Relaxed structures: InAlSe2

In InAlSe2, a fraction x of the Al atoms was replaced by Ga. Every composition used one cell of 8 atoms with 2 of these sites, and the atoms and the lattice relaxed.

InAlSe2 (Cc), relaxed in mBEEF (VASP):
{"group": "Cc", "cell": {"a": 9.745, "b": 9.495, "c": 6.516, "beta": 131.47}, "sites": [["Al", "4a", 0.4365, 0.1203, 0.9996], ["In", "4a", 0.4764, 0.4078, 0.476], ["Se", "4a", 0.1996, 0.2664, 0.9104], ["Se", "4a", 0.42, 0.1116, 0.6226]]}

In2AlGaSe4 (P1), relaxed in r2SCAN (our DFT code):
8
Lattice="4.8381 -4.6622 -0.0032 4.8508 4.6768 -0.0125 -4.2514 -0.0115 4.8645" pbc="T T T"
Al 5.451 1.137 -0.007
In 4.947 -3.889 0.083
Se 2.564 -2.18 0.382
Se 4.025 1.126 1.878
Ga 3.314 -1.115 2.437
In 2.814 3.902 2.537
Se 0.453 2.155 2.81
Se 1.877 -1.112 4.326

InGaSe2 (Cc), relaxed in PBEsol (our DFT code):
{"group": "Cc", "cell": {"a": 9.712, "b": 8.712, "c": 6.408, "beta": 130.25}, "sites": [["Ga", "4a", 0.4321, 0.124, 0.9913], ["In", "4a", 0.0086, 0.0624, 0.0061], ["Se", "4a", 0.204, 0.2882, 0.9324], ["Se", "4a", 0.3878, 0.1354, 0.5789]]}
